Relaxed structures: YSc2Te4

The outermost plane of Te on both faces of a (001) film of YSc2Te4 was replaced by S or Se. The film has 14 atoms in its cell. They relaxed, at the in-plane lattice that an earlier step gave it.

A (001) film of YSc2Te4, about 13 Å thick (on the ordered crystal's own axes), relaxed in PBEsol:
14
Lattice="4.1195 0 0 -2.0598 7.8355 0 0 0 25.3405" pbc="T T F"
Te 2.06 3.78 6.537
Sc 2.06 1.733 8.211
Te 0 6.943 9.242
Y 2.06 4.747 9.309
Te 0 2.572 10.01
Sc 2.06 7.768 11.267
Te 2.06 5.111 12.353
Te 2.06 0.936 12.988
Sc 0 6.115 14.073
Te 0 3.476 15.33
Y 2.06 1.3 16.032
Te 2.06 6.939 16.099
Sc 2.06 4.314 17.129
Te 2.06 2.267 18.803

A (001) film of YSc2Te4, about 13 Å thick (on the ordered crystal's own axes), relaxed in r2SCAN:
14
Lattice="4.1195 0 0 -2.0598 7.8355 0 0 0 25.3405" pbc="T T F"
Te 2.06 3.852 6.39
Sc 2.06 1.752 8.012
Y 2.06 4.76 9.214
Te 0 6.98 9.176
Te 0 2.552 9.846
Sc 2.06 7.795 11.251
Te 2.06 5.113 12.323
Te 2.06 0.934 13.017
Sc 0 6.087 14.089
Te 0 3.495 15.494
Y 2.06 1.287 16.126
Te 2.06 6.903 16.164
Sc 2.06 4.295 17.329
Te 2.06 2.196 18.95

A (001) film of YSc2Te4, about 13 Å thick (on the ordered crystal's own axes), with S for the outermost Te, relaxed in PBEsol:
14
Lattice="4.1195 0 0 -2.0598 7.8355 0 0 0 25.2668" pbc="T T F"
S 2.06 3.676 6.903
Sc 2.06 1.782 8.201
Y 2.06 4.76 9.229
Te 0 6.962 9.201
Te 0 2.59 10.012
Sc 2.06 7.777 11.248
Te 2.06 5.112 12.298
Te 2.06 0.935 12.969
Sc 0 6.106 14.019
Te 0 3.457 15.254
Y 2.06 1.288 16.038
Te 2.06 6.92 16.066
Sc 2.06 4.266 17.066
S 2.06 2.371 18.364

A (001) film of YSc2Te4, about 13 Å thick (on the ordered crystal's own axes), with S for the outermost Te, relaxed in r2SCAN:
14
Lattice="4.1195 0 0 -2.0598 7.8355 0 0 0 25.2668" pbc="T T F"
S 2.06 3.751 6.764
Sc 2.06 1.806 8.002
Y 2.06 4.768 9.144
Te 0 6.994 9.122
Te 0 2.566 9.85
Sc 2.06 7.799 11.226
Te 2.06 5.116 12.277
Te 2.06 0.931 12.99
Sc 0 6.083 14.041
Te 0 3.481 15.416
Y 2.06 1.279 16.123
Te 2.06 6.889 16.145
Sc 2.06 4.242 17.265
S 2.06 2.297 18.503

A (001) film of YSc2Te4, about 13 Å thick (on the ordered crystal's own axes), with Se for the outermost Te, relaxed in PBEsol:
14
Lattice="4.1195 0 0 -2.0598 7.8355 0 0 0 25.2668" pbc="T T F"
Se 2.06 3.715 6.751
Sc 2.06 1.764 8.189
Y 2.06 4.756 9.244
Te 0 6.957 9.204
Te 0 2.583 9.996
Sc 2.06 7.774 11.241
Te 2.06 5.112 12.304
Te 2.06 0.936 12.963
Sc 0 6.109 14.025
Te 0 3.464 15.27
Y 2.06 1.291 16.023
Te 2.06 6.926 16.063
Sc 2.06 4.283 17.078
Se 2.06 2.332 18.516

A (001) film of YSc2Te4, about 13 Å thick (on the ordered crystal's own axes), with Se for the outermost Te, relaxed in r2SCAN:
14
Lattice="4.1195 0 0 -2.0598 7.8355 0 0 0 25.2668" pbc="T T F"
Se 2.06 3.789 6.611
Sc 2.06 1.786 7.99
Te 0 6.99 9.13
Y 2.06 4.766 9.155
Te 0 2.561 9.834
Sc 2.06 7.798 11.222
Te 2.06 5.115 12.28
Te 2.06 0.932 12.987
Sc 0 6.084 14.045
Te 0 3.486 15.432
Y 2.06 1.281 16.111
Te 2.06 6.893 16.137
Sc 2.06 4.262 17.276
Se 2.06 2.258 18.655
